Relaxed structures: WIrCoCu

Hydrostatic pressure was applied to WIrCoCu. The atoms and the lattice relaxed at each pressure.

WIrCoCu (F-43m), spin-polarized, unstable to distortion according to a learned potential, relaxed in HSE06 (our DFT code):
{"group": "F-43m", "cell": {"a": 5.989}, "sites": [["Co", "4c", 0.25, 0.25, 0.25], ["Cu", "4b", 0, 0, 0.5], ["Ir", "4d", 0.25, 0.25, 0.75], ["W", "4a", 0, 0, 0]]}

WIrCoCu (F-43m), at 2 GPa, spin-polarized, relaxed in PBEsol (our DFT code):
{"group": "F-43m", "cell": {"a": 5.917}, "sites": [["Co", "4c", 0.25, 0.25, 0.25], ["Cu", "4b", 0, 0, 0.5], ["Ir", "4d", 0.25, 0.25, 0.75], ["W", "4a", 0, 0, 0]]}

WIrCoCu (F-43m), at 2 GPa, spin-polarized, relaxed in r2SCAN (GPAW):
{"group": "F-43m", "cell": {"a": 5.962}, "sites": [["Co", "4c", 0.25, 0.25, 0.25], ["Cu", "4b", 0, 0, 0.5], ["Ir", "4d", 0.25, 0.25, 0.75], ["W", "4a", 0, 0, 0]]}

WIrCoCu (F-43m), at 2 GPa, spin-polarized, relaxed in HSE06 (our DFT code):
{"group": "F-43m", "cell": {"a": 5.974}, "sites": [["Co", "4c", 0.25, 0.25, 0.25], ["Cu", "4b", 0, 0, 0.5], ["Ir", "4d", 0.25, 0.25, 0.75], ["W", "4a", 0, 0, 0]]}

WIrCoCu (F-43m), at 4 GPa, spin-polarized, relaxed in PBEsol (our DFT code):
{"group": "F-43m", "cell": {"a": 5.904}, "sites": [["Co", "4c", 0.25, 0.25, 0.25], ["Cu", "4b", 0, 0, 0.5], ["Ir", "4d", 0.25, 0.25, 0.75], ["W", "4a", 0, 0, 0]]}

WIrCoCu (F-43m), at 4 GPa, spin-polarized, relaxed in r2SCAN (GPAW):
{"group": "F-43m", "cell": {"a": 5.947}, "sites": [["Co", "4c", 0.25, 0.25, 0.25], ["Cu", "4b", 0, 0, 0.5], ["Ir", "4d", 0.25, 0.25, 0.75], ["W", "4a", 0, 0, 0]]}

WIrCoCu (F-43m), at 4 GPa, spin-polarized, relaxed in HSE06 (our DFT code):
{"group": "F-43m", "cell": {"a": 5.959}, "sites": [["Co", "4c", 0.25, 0.25, 0.25], ["Cu", "4b", 0, 0, 0.5], ["Ir", "4d", 0.25, 0.25, 0.75], ["W", "4a", 0, 0, 0]]}

WIrCoCu (F-43m), at 6 GPa, spin-polarized, relaxed in PBEsol (our DFT code):
{"group": "F-43m", "cell": {"a": 5.891}, "sites": [["Co", "4c", 0.25, 0.25, 0.25], ["Cu", "4b", 0, 0, 0.5], ["Ir", "4d", 0.25, 0.25, 0.75], ["W", "4a", 0, 0, 0]]}

WIrCoCu (F-43m), at 6 GPa, spin-polarized, relaxed in r2SCAN (GPAW):
{"group": "F-43m", "cell": {"a": 5.934}, "sites": [["Co", "4c", 0.25, 0.25, 0.25], ["Cu", "4b", 0, 0, 0.5], ["Ir", "4d", 0.25, 0.25, 0.75], ["W", "4a", 0, 0, 0]]}

WIrCoCu (F-43m), at 6 GPa, spin-polarized, relaxed in HSE06 (our DFT code):
{"group": "F-43m", "cell": {"a": 5.945}, "sites": [["Co", "4c", 0.25, 0.25, 0.25], ["Cu", "4b", 0, 0, 0.5], ["Ir", "4d", 0.25, 0.25, 0.75], ["W", "4a", 0, 0, 0]]}
